Computed properties of SrPbRu2O6 (I-42m)

The starting structure is that of SrRuO3 (I4/mcm), with half of the Sr replaced by Pb in one ordered arrangement.

How was it computed?
The geometry is from PBEsol (Quantum ESPRESSO, 40 Ry cutoff) under symmetry constraints. Single-point runs followed with RPBE (VASP). Values from the machine-learned potential MACE-MPA-0 follow a separate relaxation.

Computing times, on virtual CPUs of a shared server
Method | k-points | One run
PBEsol (Quantum ESPRESSO) | 9×9×9 | 3.5 min on 8 CPUs
RPBE (VASP) | 9×9×9 | not given
MACE-MPA-0 | n/a | under 1 s on 1 CPU
One run is the wall time to compute the 10-atom cell from scratch, at fixed geometry with those k-points, plus any analysis of its bands, orbitals and charges, which differs between methods.

A machine-learned potential finds that this structure, once disturbed, distorts and gains at least 5 meV per atom. The density of states is a broadened average over interpolated bands, and can be 20% or more from the value at the Fermi level itself. PBEsol often misses the gap of magnetic compounds like this one. Bulk SrPbRu2O6 was computed with parallel spins. At its relaxed geometry under PBEsol, one antiparallel start ends about 60 meV per magnetic atom higher, and no other order was tried.

Where are the atoms?
The crystal is tetragonal (I-42m). Its primitive cell in extended XYZ format, in Å:
10
Lattice="0.1202 -5.5536 0 5.5549 0.0001 0 -2.8375 2.7768 3.8852" pbc="T T T"
O -1.426 1.396 2.33
O 5.352 -3.061 0
O 3.176 -5.284 0
O 1.411 -1.381 1.555
O 1.359 1.388 1.943
O -1.359 -1.388 1.943
Sr 2.838 -2.777 0
Ru 0.06 -2.777 1.943
Ru 2.777 0 1.943
Pb 0 0 0

What is known of its stability?
At 0 K, MACE-MPA-0 finds it unstable, with imaginary vibration at the zone centre (down to 87i cm⁻¹).

What does the calculation predict?
Method | Formation energy (eV/atom) | Spin moment per atom (μB) | Volume per atom (Å³) | Density of states at E_F (states/eV per atom)
PBEsol | −1.459 | 0.30 | 11.99 | 0.56
MACE-MPA-0 | −1.493 | n/a | 12.70 | n/a
RPBE | n/a | 0.34 | n/a | 0.49

It has no band gap in PBEsol, and the states at the Fermi level are mainly Ru d and O p.